Relaxed structures: In6AlAs4Sb3

Biaxial strain was applied to In6AlAs4Sb3 in the (001) plane. Positive strain is tensile. Indices refer to the conventional cell of the ordered crystal (Imm2). The atoms and the rest of the lattice relaxed, so that the only stress is the imposed one.

In6AlAs4Sb3 (Imm2), -1% biaxial strain in the (001) plane, relaxed in LDA (VASP):
{"group": "Imm2", "cell": {"a": 4.326, "b": 4.34, "c": 43.338}, "sites": [["Al", "2a", 0, 0, 0.0416], ["As", "2b", 0, 0.5, 0.1397], ["As", "2b", 0, 0.5, 0.4333], ["As", "2b", 0, 0.5, 0.571], ["As", "2b", 0, 0.5, 0.708], ["In", "2a", 0, 0, 0.1737], ["In", "2a", 0, 0, 0.3205], ["In", "2a", 0, 0, 0.4675], ["In", "2a", 0, 0, 0.6055], ["In", "2a", 0, 0, 0.7421], ["In", "2a", 0, 0, 0.8989], ["Sb", "2b", 0, 0.5, 0.0069], ["Sb", "2b", 0, 0.5, 0.2815], ["Sb", "2b", 0, 0.5, 0.8598]]}

In6AlAs4Sb3 (Imm2), -0.5% biaxial strain in the (001) plane, relaxed in LDA (VASP):
{"group": "Imm2", "cell": {"a": 4.348, "b": 4.362, "c": 43.098}, "sites": [["Al", "2a", 0, 0, 0.0416], ["As", "2b", 0, 0.5, 0.1397], ["As", "2b", 0, 0.5, 0.4333], ["As", "2b", 0, 0.5, 0.571], ["As", "2b", 0, 0.5, 0.708], ["In", "2a", 0, 0, 0.1737], ["In", "2a", 0, 0, 0.3205], ["In", "2a", 0, 0, 0.4675], ["In", "2a", 0, 0, 0.6055], ["In", "2a", 0, 0, 0.7421], ["In", "2a", 0, 0, 0.899], ["Sb", "2b", 0, 0.5, 0.007], ["Sb", "2b", 0, 0.5, 0.2815], ["Sb", "2b", 0, 0.5, 0.8598]]}

In6AlAs4Sb3 (Imm2), +0.5% biaxial strain in the (001) plane, relaxed in LDA (VASP):
{"group": "Imm2", "cell": {"a": 4.391, "b": 4.406, "c": 42.605}, "sites": [["Al", "2b", 0, 0.5, 0.0417], ["As", "2a", 0, 0, 0.1396], ["As", "2a", 0, 0, 0.4334], ["As", "2a", 0, 0, 0.571], ["As", "2a", 0, 0, 0.7078], ["In", "2b", 0, 0.5, 0.1736], ["In", "2b", 0, 0.5, 0.3205], ["In", "2b", 0, 0.5, 0.4676], ["In", "2b", 0, 0.5, 0.6054], ["In", "2b", 0, 0.5, 0.7419], ["In", "2b", 0, 0.5, 0.8991], ["Sb", "2a", 0, 0, 0.0071], ["Sb", "2a", 0, 0, 0.2814], ["Sb", "2a", 0, 0, 0.8599]]}

In6AlAs4Sb3 (Imm2), +1% biaxial strain in the (001) plane, relaxed in LDA (VASP):
{"group": "Imm2", "cell": {"a": 4.413, "b": 4.428, "c": 42.356}, "sites": [["Al", "2a", 0, 0, 0.0418], ["As", "2b", 0, 0.5, 0.1396], ["As", "2b", 0, 0.5, 0.4335], ["As", "2b", 0, 0.5, 0.571], ["As", "2b", 0, 0.5, 0.7077], ["In", "2a", 0, 0, 0.1735], ["In", "2a", 0, 0, 0.3205], ["In", "2a", 0, 0, 0.4677], ["In", "2a", 0, 0, 0.6054], ["In", "2a", 0, 0, 0.7419], ["In", "2a", 0, 0, 0.8991], ["Sb", "2b", 0, 0.5, 0.0072], ["Sb", "2b", 0, 0.5, 0.2813], ["Sb", "2b", 0, 0.5, 0.8599]]}

In6AlAs4Sb3 (Imm2), +1% biaxial strain in the (001) plane, other dimensions held, relaxed in LDA (VASP):
{"group": "Imm2", "cell": {"a": 4.413, "b": 4.428, "c": 42.851}, "sites": [["Al", "2a", 0, 0, 0.0417], ["As", "2b", 0, 0.5, 0.1396], ["As", "2b", 0, 0.5, 0.4334], ["As", "2b", 0, 0.5, 0.571], ["As", "2b", 0, 0.5, 0.7079], ["In", "2a", 0, 0, 0.1736], ["In", "2a", 0, 0, 0.3205], ["In", "2a", 0, 0, 0.4676], ["In", "2a", 0, 0, 0.6055], ["In", "2a", 0, 0, 0.742], ["In", "2a", 0, 0, 0.899], ["Sb", "2b", 0, 0.5, 0.0071], ["Sb", "2b", 0, 0.5, 0.2814], ["Sb", "2b", 0, 0.5, 0.8598]]}
